Relaxed structures: Ge3Si2C3

In Ge3Si2C3, a fraction x of the Si atoms was replaced by Sn. Every composition used one cell of 16 atoms with 4 of these sites, and the atoms and the lattice relaxed.

Ge3Si2C3 (Fmm2), relaxed in r2SCAN (VASP):
{"group": "Fmm2", "cell": {"a": 6.696, "b": 6.782, "c": 9.425}, "sites": [["C", "4a", 0, 0, 0.0093], ["C", "8b", 0.25, 0.25, 0.243], ["Ge", "4a", 0, 0, 0.5052], ["Ge", "8d", 0.2215, 0, 0.8646], ["Si", "8c", 0, 0.2199, 0.1352]]}

Ge6SnSi3C6 (Pm), relaxed in PBEsol (GPAW):
{"group": "Pm", "cell": {"a": 5.858, "b": 6.849, "c": 5.932, "beta": 108.53}, "sites": [["C", "1a", 0.9872, 0, 0.0116], ["C", "1b", 0.4813, 0.5, 0.4693], ["C", "2c", 0.0082, 0.2494, 0.492], ["C", "2c", 0.5018, 0.2271, 0.0066], ["Ge", "1a", 0.4976, 0, 0.5176], ["Ge", "1b", 0.0211, 0.5, 0.0061], ["Ge", "2c", 0.1357, 0.214, 0.8648], ["Ge", "2c", 0.6336, 0.272, 0.3637], ["Si", "1a", 0.0857, 0, 0.355], ["Si", "1a", 0.6446, 0, 0.9233], ["Si", "1b", 0.142, 0.5, 0.4103], ["Sn", "1b", 0.5817, 0.5, 0.8525]]}

Ge3SnSiC3 (Cm), relaxed in r2SCAN (VASP):
{"group": "Cm", "cell": {"a": 6.993, "b": 6.979, "c": 5.904, "beta": 124.78}, "sites": [["C", "2a", 0.0282, 0, 0.0052], ["C", "4b", 0.4947, 0.2733, 0.4974], ["Ge", "2a", 0.4799, 0, 0.0053], ["Ge", "4b", 0.1356, 0.2225, 0.2682], ["Si", "2a", 0.0846, 0, 0.7241], ["Sn", "2a", 0.1466, 0.5, 0.7343]]}

Ge3SnSiC3 (Cm), relaxed in PBEsol (GPAW):
{"group": "Cm", "cell": {"a": 6.986, "b": 6.98, "c": 5.896, "beta": 124.8}, "sites": [["C", "2a", 0.0278, 0, 0.005], ["C", "4b", 0.4945, 0.2723, 0.4974], ["Ge", "2a", 0.4802, 0, 0.0051], ["Ge", "4b", 0.1364, 0.2216, 0.2696], ["Si", "2a", 0.0826, 0, 0.7225], ["Sn", "2a", 0.1475, 0.5, 0.7335]]}

Ge6Sn3SiC6 (Pm), relaxed in PBEsol (GPAW):
{"group": "Pm", "cell": {"a": 6.042, "b": 7.118, "c": 6.119, "beta": 109.07}, "sites": [["C", "1a", 0.9748, 0, 0.9769], ["C", "1b", 0.5167, 0.5, 0.4803], ["C", "2c", 0.5029, 0.2256, 0.0043], ["C", "2c", 0.9896, 0.2481, 0.5115], ["Ge", "1a", 0.5135, 0, 0.5172], ["Ge", "1b", 0.0252, 0.5, 0.9912], ["Ge", "2c", 0.1315, 0.2137, 0.8633], ["Ge", "2c", 0.634, 0.2714, 0.3668], ["Si", "1a", 0.6393, 0, 0.9152], ["Sn", "1a", 0.0819, 0, 0.3526], ["Sn", "1b", 0.1407, 0.5, 0.4163], ["Sn", "1b", 0.5918, 0.5, 0.8587]]}

Ge3Sn2C3 (Fmm2), relaxed in r2SCAN (VASP):
{"group": "Fmm2", "cell": {"a": 7.148, "b": 7.245, "c": 10.155}, "sites": [["C", "4a", 0, 0, 0.0151], ["C", "8b", 0.25, 0.25, 0.2394], ["Ge", "4a", 0, 0, 0.512], ["Ge", "8c", 0, 0.2215, 0.1328], ["Sn", "8d", 0.224, 0, 0.8642]]}

Ge3Sn2C3 (Fmm2), relaxed in PBEsol (GPAW):
{"group": "Fmm2", "cell": {"a": 7.13, "b": 7.243, "c": 10.108}, "sites": [["C", "4a", 0, 0, 0.0143], ["C", "8b", 0.25, 0.25, 0.2398], ["Ge", "4a", 0, 0, 0.512], ["Ge", "8c", 0, 0.2208, 0.1334], ["Sn", "8d", 0.2231, 0, 0.8636]]}
